Crystal record: CuZnInO3 (P3m1)

The starting structure is that of Mg2ZnO3 (P-3m1), with Mg replaced by equal parts of Cu and In in one ordered arrangement.

r2SCAN: meta-GGA DFT (VASP), gave the structure
PBEsol: plane-wave DFT (VASP), relaxed for itself
MACE-MPA-0: machine-learned potential, relaxed for itself

Computing times, on virtual CPUs of a shared Intel Xeon server
Method | k-points | One run
r2SCAN (VASP) | 13×13×5 | not given
r2SCAN (GPAW) | 13×13×5 | 2.7 min on 8 CPUs
PBEsol (VASP) | 13×13×5 | not given
r2SCAN+rVV10 (VASP) | 13×13×5 | not given
MACE-MPA-0 | n/a | under 1 s on 1 CPU
One run is the wall time to compute the 6-atom cell from scratch, at fixed geometry with those k-points, plus any analysis of its bands, orbitals and charges, which differs between methods.

A machine-learned potential finds that this structure, once disturbed, distorts and gains at least 287 meV per atom. The density of states is a broadened average over interpolated bands, and can be 20% or more from the value at the Fermi level itself. A review of the runs doubts the density of states, as the average over energy may be far from the value at the Fermi level itself, and can even change the other way.

data_CuZnInO3
_symmetry_space_group_name_H-M 'P3m1'
_symmetry_Int_Tables_number 156
_cell_length_a 3.2
_cell_length_b 3.2
_cell_length_c 7.643
_cell_angle_alpha 90
_cell_angle_beta 90
_cell_angle_gamma 120
loop_
_atom_site_label
_atom_site_fract_x
_atom_site_fract_y
_atom_site_fract_z
O1 0.3333 0.6667 0.1409
O2 0.6667 0.3333 0.8257
O3 0 0 0.5125
Cu1 0.6667 0.3333 0.3203
Zn1 0 0 0.0346
In1 0.3333 0.6667 0.6658

Method | Formation energy (eV/atom) | Volume per atom (Å³) | Density of states at E_F (states/eV per atom)
r2SCAN | −1.192 | 11.30 | 0.81
PBEsol | −1.036 | 11.15 | 0.80
MACE-MPA-0 | −1.081 | 11.88 | n/a

It has no band gap in r2SCAN, and the states at the Fermi level are mainly Cu d.

At 0 K, MACE-MPA-0 finds it unstable, with imaginary vibration at the zone centre (down to 81i cm⁻¹).